Relaxed structures: SnO2

Films of SnO2 with (001) faces were cut to different thicknesses. Each has the bulk's composition, and bare surfaces. The in-plane lattice was held at the bulk's, and all atoms relaxed.

The (001) surface of SnO2 (P42/mnm), 4.9 Å film, relaxed in PBE (Quantum ESPRESSO):
9
Lattice="4.8201 0 0 0 4.8201 0 0 0 16.2375" pbc="T T F"
O 1.387 1.387 6.394
O 3.433 3.433 6.394
Sn 0 0 6.596
O 3.838 0.982 8.119
Sn 2.41 2.41 8.119
O 0.982 3.838 8.119
Sn 0 0 9.641
O 1.387 1.387 9.844
O 3.433 3.433 9.844

The (001) surface of SnO2 (P42/mnm), 6.5 Å film, relaxed in PBE (Quantum ESPRESSO):
12
Lattice="4.8201 0 0 0 4.8201 0 0 0 17.8562" pbc="T T F"
O 1.365 1.365 6.34
O 3.455 3.455 6.34
Sn 0 0 6.807
Sn 2.41 2.41 7.832
O 3.836 0.984 8.249
O 0.984 3.836 8.249
O 1.426 1.426 9.607
O 3.394 3.394 9.607
Sn 0 0 10.025
Sn 2.41 2.41 11.049
O 3.775 1.045 11.516
O 1.045 3.775 11.516

The (001) surface of SnO2 (P42/mnm), 8.1 Å film, relaxed in PBE (Quantum ESPRESSO):
15
Lattice="4.8201 0 0 0 4.8201 0 0 0 19.475" pbc="T T F"
O 1.389 1.389 6.376
O 3.431 3.431 6.376
Sn 0 0 6.651
Sn 2.41 2.41 8.021
O 3.859 0.961 8.156
O 0.961 3.859 8.156
Sn 0 0 9.737
O 1.479 1.479 9.737
O 3.341 3.341 9.737
O 3.859 0.961 11.319
O 0.961 3.859 11.319
Sn 2.41 2.41 11.454
Sn 0 0 12.824
O 1.389 1.389 13.099
O 3.431 3.431 13.099
